Relaxed structures: TiCu2Al

In TiCu2Al, one Cu atom in 16 was replaced by Cr or W. All runs used one cell of 32 atoms, in which the atoms and the lattice relaxed.

Cr substituting for Cu in TiCu2Al (Fm-3m), 1 in 16, relaxed in r2SCAN (our DFT code):
{"group": "F-43m", "cell": {"a": 11.963}, "sites": [["Al", "16e", 0.1245, 0.1245, 0.8755], ["Al", "16e", 0.1252, 0.1252, 0.3748], ["Cr", "4a", 0, 0, 0], ["Cu", "4b", 0, 0, 0.5], ["Cu", "4c", 0.25, 0.25, 0.25], ["Cu", "4d", 0.25, 0.25, 0.75], ["Cu", "24f", 0, 0, 0.2467], ["Cu", "24g", 0.0004, 0.25, 0.75], ["Ti", "16e", 0.1233, 0.1233, 0.1233], ["Ti", "16e", 0.1247, 0.1247, 0.6247]]}

Cr substituting for Cu in TiCu2Al (Fm-3m), 1 in 16, relaxed in PBEsol (our DFT code):
{"group": "F-43m", "cell": {"a": 11.914}, "sites": [["Al", "16e", 0.1247, 0.1247, 0.8753], ["Al", "16e", 0.1252, 0.1252, 0.3748], ["Cr", "4a", 0, 0, 0], ["Cu", "4b", 0, 0, 0.5], ["Cu", "4c", 0.25, 0.25, 0.25], ["Cu", "4d", 0.25, 0.25, 0.75], ["Cu", "24f", 0, 0, 0.2466], ["Cu", "24g", 0.0004, 0.25, 0.75], ["Ti", "16e", 0.1231, 0.1231, 0.1231], ["Ti", "16e", 0.1246, 0.1246, 0.6246]]}

Cr substituting for Cu in TiCu2Al (Fm-3m), 1 in 16, relaxed in SOGGA (VASP):
{"group": "F-43m", "cell": {"a": 11.896}, "sites": [["Al", "16e", 0.1247, 0.1247, 0.8753], ["Al", "16e", 0.1252, 0.1252, 0.3748], ["Cr", "4a", 0, 0, 0], ["Cu", "4b", 0, 0, 0.5], ["Cu", "4c", 0.25, 0.25, 0.25], ["Cu", "4d", 0.25, 0.25, 0.75], ["Cu", "24f", 0, 0, 0.2467], ["Cu", "24g", 0.0004, 0.25, 0.75], ["Ti", "16e", 0.1231, 0.1231, 0.1231], ["Ti", "16e", 0.1246, 0.1246, 0.6246]]}

Cr substituting for Cu in TiCu2Al (Fm-3m), 1 in 16, relaxed in HSE06 (our DFT code):
{"group": "F-43m", "cell": {"a": 12.012}, "sites": [["Al", "16e", 0.1238, 0.1238, 0.8762], ["Al", "16e", 0.1251, 0.1251, 0.3749], ["Cr", "4a", 0, 0, 0], ["Cu", "4b", 0, 0, 0.5], ["Cu", "4c", 0.25, 0.25, 0.25], ["Cu", "4d", 0.25, 0.25, 0.75], ["Cu", "24f", 0, 0, 0.2477], ["Cu", "24g", 0, 0.25, 0.75], ["Ti", "16e", 0.1223, 0.1223, 0.1223], ["Ti", "16e", 0.1252, 0.1252, 0.6252]]}

Cr substituting for Cu in TiCu2Al (Fm-3m), 1 in 16, relaxed in HISS (our DFT code):
{"group": "F-43m", "cell": {"a": 11.976}, "sites": [["Al", "16e", 0.1236, 0.1236, 0.8764], ["Al", "16e", 0.1251, 0.1251, 0.3749], ["Cr", "4a", 0, 0, 0], ["Cu", "4b", 0, 0, 0.5], ["Cu", "4c", 0.25, 0.25, 0.25], ["Cu", "4d", 0.25, 0.25, 0.75], ["Cu", "24f", 0, 0, 0.248], ["Cu", "24g", 0, 0.25, 0.75], ["Ti", "16e", 0.1225, 0.1225, 0.1225], ["Ti", "16e", 0.1253, 0.1253, 0.6253]]}

W substituting for Cu in TiCu2Al (Fm-3m), 1 in 16, relaxed in r2SCAN (our DFT code):
{"group": "F-43m", "cell": {"a": 12.019}, "sites": [["Al", "16e", 0.1245, 0.1245, 0.3755], ["Al", "16e", 0.1265, 0.1265, 0.8735], ["Cu", "4b", 0, 0, 0.5], ["Cu", "4c", 0.25, 0.25, 0.25], ["Cu", "4d", 0.25, 0.25, 0.75], ["Cu", "24f", 0, 0, 0.246], ["Cu", "24g", 0.0015, 0.25, 0.75], ["Ti", "16e", 0.1243, 0.1243, 0.6243], ["Ti", "16e", 0.1268, 0.1268, 0.1268], ["W", "4a", 0, 0, 0]]}

W substituting for Cu in TiCu2Al (Fm-3m), 1 in 16, relaxed in PBEsol (our DFT code):
{"group": "F-43m", "cell": {"a": 11.97}, "sites": [["Al", "16e", 0.1245, 0.1245, 0.3755], ["Al", "16e", 0.1267, 0.1267, 0.8733], ["Cu", "4b", 0, 0, 0.5], ["Cu", "4c", 0.25, 0.25, 0.25], ["Cu", "4d", 0.25, 0.25, 0.75], ["Cu", "24f", 0, 0, 0.2457], ["Cu", "24g", 0.0015, 0.25, 0.75], ["Ti", "16e", 0.1242, 0.1242, 0.6242], ["Ti", "16e", 0.1267, 0.1267, 0.1267], ["W", "4a", 0, 0, 0]]}

W substituting for Cu in TiCu2Al (Fm-3m), 1 in 16, relaxed in SOGGA (VASP):
{"group": "F-43m", "cell": {"a": 11.951}, "sites": [["Al", "16e", 0.1245, 0.1245, 0.3755], ["Al", "16e", 0.1267, 0.1267, 0.8733], ["Cu", "4b", 0, 0, 0.5], ["Cu", "4c", 0.25, 0.25, 0.25], ["Cu", "4d", 0.25, 0.25, 0.75], ["Cu", "24f", 0, 0, 0.2457], ["Cu", "24g", 0.0014, 0.25, 0.75], ["Ti", "16e", 0.1242, 0.1242, 0.6242], ["Ti", "16e", 0.1267, 0.1267, 0.1267], ["W", "4a", 0, 0, 0]]}

W substituting for Cu in TiCu2Al (Fm-3m), 1 in 16, relaxed in HSE06 (our DFT code):
{"group": "F-43m", "cell": {"a": 12.07}, "sites": [["Al", "16e", 0.1245, 0.1245, 0.3755], ["Al", "16e", 0.126, 0.126, 0.874], ["Cu", "4b", 0, 0, 0.5], ["Cu", "4c", 0.25, 0.25, 0.25], ["Cu", "4d", 0.25, 0.25, 0.75], ["Cu", "24f", 0, 0, 0.2466], ["Cu", "24g", 0.0014, 0.25, 0.75], ["Ti", "16e", 0.1246, 0.1246, 0.6246], ["Ti", "16e", 0.1259, 0.1259, 0.1259], ["W", "4a", 0, 0, 0]]}

W substituting for Cu in TiCu2Al (Fm-3m), 1 in 16, relaxed in HISS (our DFT code):
{"group": "F-43m", "cell": {"a": 12.038}, "sites": [["Al", "16e", 0.1245, 0.1245, 0.3755], ["Al", "16e", 0.126, 0.126, 0.874], ["Cu", "4b", 0, 0, 0.5], ["Cu", "4c", 0.25, 0.25, 0.25], ["Cu", "4d", 0.25, 0.25, 0.75], ["Cu", "24f", 0, 0, 0.2468], ["Cu", "24g", 0.0016, 0.25, 0.75], ["Ti", "16e", 0.1245, 0.1245, 0.6245], ["Ti", "16e", 0.1258, 0.1258, 0.1258], ["W", "4a", 0, 0, 0]]}
